Relaxed structures: TaW2N3

One point defect at a time was put into TaW2N3: W vacancy; H interstitial. The perfect cell has 24 atoms. Its lattice was held, and the atoms relaxed.

A neutral H interstitial in TaW2N3 (P-6m2), 24-atom cell, relaxed in PBE (VASP):
{"group": "P3m1", "cell": {"a": 5.806, "c": 8.685}, "sites": [["H", "1a", 0, 0, 0.4951], ["N", "1c", "2/3", "1/3", 0.3282], ["N", "1c", "2/3", "1/3", 0.6656], ["N", "1c", "2/3", "1/3", 0.9968], ["N", "3d", 0.1663, 0.3325, 0.9966], ["N", "3d", 0.1689, 0.3379, 0.6687], ["N", "3d", 0.169, 0.3381, 0.3243], ["Ta", "1b", "1/3", "2/3", 0.4967], ["Ta", "3d", 0.3455, 0.1728, 0.4968], ["W", "1b", "1/3", "2/3", 0.1618], ["W", "1b", "1/3", "2/3", 0.8316], ["W", "3d", 0.3337, 0.1668, 0.8317], ["W", "3d", 0.3338, 0.1669, 0.1619]]}
